Relaxed structures: TiNb

The outermost plane of Nb on both faces of a (110) film of TiNb was replaced by Al, Ga or Ta. The film has 8 atoms in its cell. They relaxed, at the in-plane lattice that an earlier step gave it.

A (110) film of TiNb, about 10 Å thick, relaxed in PBEsol (our DFT code):
8
Lattice="2.9033 0 0 0 4.8276 0 0 0 20.2413" pbc="T T F"
Nb 1.452 0 6.531
Ti 0 2.414 6.645
Ti 0 0 8.857
Nb 1.452 2.414 8.939
Nb 1.452 0 11.303
Ti 0 2.414 11.385
Ti 0 0 13.596
Nb 1.452 2.414 13.71

A (110) film of TiNb, about 10 Å thick, relaxed in r2SCAN (VASP):
8
Lattice="2.9033 0 0 0 4.8276 0 0 0 20.2413" pbc="T T F"
Nb 1.452 0 6.39
Ti 0 2.414 6.598
Ti 0 0 8.784
Nb 1.452 2.414 8.943
Nb 1.452 0 11.298
Ti 0 2.414 11.457
Ti 0 0 13.643
Nb 1.452 2.414 13.851

A (110) film of TiNb, about 10 Å thick, with Al for the outermost Nb, relaxed in PBEsol (our DFT code):
8
Lattice="2.9033 0 0 0 4.8276 0 0 0 20.155" pbc="T T F"
Ti 0 2.414 6.474
Al 1.452 0 6.737
Nb 1.452 2.414 8.726
Ti 0 0 9.12
Ti 0 2.414 11.035
Nb 1.452 0 11.429
Al 1.452 2.414 13.418
Ti 0 0 13.681

A (110) film of TiNb, about 10 Å thick, with Al for the outermost Nb, relaxed in r2SCAN (VASP):
8
Lattice="2.9033 0 0 0 4.8276 0 0 0 20.155" pbc="T T F"
Ti 0 2.414 6.394
Al 1.452 0 6.701
Nb 1.452 2.414 8.688
Ti 0 0 9.103
Ti 0 2.414 11.052
Nb 1.452 0 11.467
Al 1.452 2.414 13.454
Ti 0 0 13.761

A (110) film of TiNb, about 10 Å thick, with Ga for the outermost Nb, relaxed in PBEsol (our DFT code):
8
Lattice="2.9033 0 0 0 4.8276 0 0 0 20.155" pbc="T T F"
Ti 0 2.414 6.536
Ga 1.452 0 6.722
Nb 1.452 2.414 8.781
Ti 0 0 9.073
Ti 0 2.414 11.082
Nb 1.452 0 11.374
Ga 1.452 2.414 13.433
Ti 0 0 13.619

A (110) film of TiNb, about 10 Å thick, with Ga for the outermost Nb, relaxed in r2SCAN (VASP):
8
Lattice="2.9033 0 0 0 4.8276 0 0 0 20.155" pbc="T T F"
Ti 0 2.414 6.46
Ga 1.452 0 6.679
Nb 1.452 2.414 8.746
Ti 0 0 9.055
Ti 0 2.414 11.1
Nb 1.452 0 11.409
Ga 1.452 2.414 13.476
Ti 0 0 13.695

A (110) film of TiNb, about 10 Å thick, with Ta for the outermost Nb, relaxed in PBEsol (our DFT code):
8
Lattice="2.9033 0 0 0 4.8276 0 0 0 20.155" pbc="T T F"
Ta 1.452 0 6.538
Ti 0 2.414 6.566
Ti 0 0 8.853
Nb 1.452 2.414 8.861
Nb 1.452 0 11.294
Ti 0 2.414 11.302
Ti 0 0 13.589
Ta 1.452 2.414 13.617

A (110) film of TiNb, about 10 Å thick, with Ta for the outermost Nb, relaxed in r2SCAN (VASP):
8
Lattice="2.9033 0 0 0 4.8276 0 0 0 20.155" pbc="T T F"
Ta 1.452 0 6.365
Ti 0 2.414 6.518
Ti 0 0 8.75
Nb 1.452 2.414 8.884
Nb 1.452 0 11.271
Ti 0 2.414 11.405
Ti 0 0 13.637
Ta 1.452 2.414 13.789
